Relaxed structures: TaNbCo6

In TaNbCo6, every Nb atom was replaced by Ti or W. Each began in the structure of TaNbCo6, and the atoms and the lattice relaxed within its symmetry.

TaNbCo6 (Fm-3m), relaxed in LDA (GPAW):
{"group": "Fm-3m", "cell": {"a": 7.116}, "sites": [["Co", "24d", 0, 0.25, 0.25], ["Nb", "4b", 0, 0, 0.5], ["Ta", "4a", 0, 0, 0]]}

TaNbCo6 (Fm-3m), relaxed in revTPSS (VASP):
{"group": "Fm-3m", "cell": {"a": 7.198}, "sites": [["Co", "24d", 0, 0.25, 0.25], ["Nb", "4b", 0, 0, 0.5], ["Ta", "4a", 0, 0, 0]]}

TaWCo6 (Fm-3m), relaxed in PBEsol (Quantum ESPRESSO):
{"group": "Fm-3m", "cell": {"a": 7.129}, "sites": [["Co", "24d", 0, 0.25, 0.25], ["Ta", "4a", 0, 0, 0], ["W", "4b", 0, 0, 0.5]]}

TaWCo6 (Fm-3m), relaxed in LDA (GPAW):
{"group": "Fm-3m", "cell": {"a": 7.08}, "sites": [["Co", "24d", 0, 0.25, 0.25], ["Ta", "4a", 0, 0, 0], ["W", "4b", 0, 0, 0.5]]}

TaWCo6 (Fm-3m), relaxed in revTPSS (VASP):
{"group": "Fm-3m", "cell": {"a": 7.135}, "sites": [["Co", "24d", 0, 0.25, 0.25], ["Ta", "4a", 0, 0, 0], ["W", "4b", 0, 0, 0.5]]}
